Al2IrPt (Pmm2)

Al2IrPt was derived from Ru2IrPt (Pmm2; itself made from Ru by substitution) by replacing Ru by Al.

Method
The DFT code relaxed the cell in PBEsol, with the DFT code's soft PAW datasets, plane waves to 420 eV, Gaussian smearing of 0.1 eV. A copy was also relaxed with the machine-learned potential PET-OMat-S.

Computing times, on virtual CPUs of a shared Intel Xeon (Granite Rapids) server
Method | k-points | One run
PBEsol | 13×8×8 | 67 s on 1 CPU
PET-OMat-S | n/a | under 1 s on 1 CPU
One run is the wall time to compute the 4-atom cell from scratch, at fixed geometry with those k-points, plus any analysis of its bands, orbitals and charges, which differs between methods.

The density of states is a broadened average over interpolated bands, and can be 20% or more from the value at the Fermi level itself. The Fermi velocity is from interpolated bands, which at times puts it 10 to 20% too low.

Properties
Formation energy (eV/atom): PBEsol gives −0.701, PET-OMat-S gives −0.727
Volume per atom (Å³): PBEsol gives 14.45, PET-OMat-S gives 14.86
Bulk modulus (GPa): PET-OMat-S gives 175
Density of states at E_F (states/eV per atom): PBEsol gives 0.53
Mean Fermi velocity (10⁵ m/s): PBEsol gives 5.4

It has no band gap in PBEsol, and the states at the Fermi level are mainly Ir d and Pt d.

Stability
At 0 K, PET-OMat-S finds no imaginary vibration in a supercell of 64 atoms.

Structure
The crystal is orthorhombic (Pmm2). Its primitive cell in extended XYZ format, in Å:
4
Lattice="2.956 0 0 0 3.9074 0 0 0 5.0042" pbc="T T T"
Al 1.478 1.954 4.187
Al 0 1.954 1.636
Ir 1.478 0 0.841
Pt 0 0 3.344